Relaxed structures: B2AsSb

Films of B2AsSb with (11-20) faces were cut to different thicknesses. Each has the bulk's composition, and bare surfaces. The in-plane lattice was held at the bulk's, and all atoms relaxed.

The (11-20) surface of B2AsSb (P3m1), 3.6 Å film, relaxed in PBE (GPAW):
8
Lattice="5.8804 0 0 0 6.1527 0 0 0 14.7761" pbc="T T F"
Sb 2.026 5.188 6.241
As 4.951 0.953 6.601
B 5.865 5.37 7.044
B 3.034 0.795 7.105
B 5.865 2.294 7.732
B 3.034 3.871 7.671
As 4.951 4.029 8.175
Sb 2.026 2.111 8.535

The (11-20) surface of B2AsSb (P3m1), 5.3 Å film, relaxed in PBE (GPAW):
12
Lattice="5.8804 0 0 0 6.1527 0 0 0 16.5523" pbc="T T F"
Sb 2.063 5.019 6.233
As 5.02 1.052 6.466
B 3.081 0.752 6.824
B 5.879 5.415 6.98
B 5.657 2.039 8.276
Sb 2.042 2.097 8.276
As 4.951 4.086 8.276
B 2.896 4.22 8.276
B 5.879 5.415 9.572
B 3.081 0.752 9.729
As 5.02 1.052 10.086
Sb 2.063 5.019 10.319

The (11-20) surface of B2AsSb (P3m1), 7.1 Å film, relaxed in PBE (GPAW):
16
Lattice="5.8804 0 0 0 6.1527 0 0 0 18.3284" pbc="T T F"
Sb 2.081 5.033 6.192
As 5.007 1.015 6.599
B 3.055 0.743 6.859
B 0.025 5.375 6.958
B 2.927 4.166 8.173
Sb 2.087 2.092 8.294
B 5.692 2.087 8.312
As 4.998 4.101 8.269
Sb 2.087 5.168 10.034
B 5.692 5.164 10.017
As 4.998 1.024 10.06
B 2.927 1.09 10.156
B 0.025 2.299 11.37
B 3.055 3.819 11.469
As 5.007 4.091 11.729
Sb 2.081 1.957 12.136
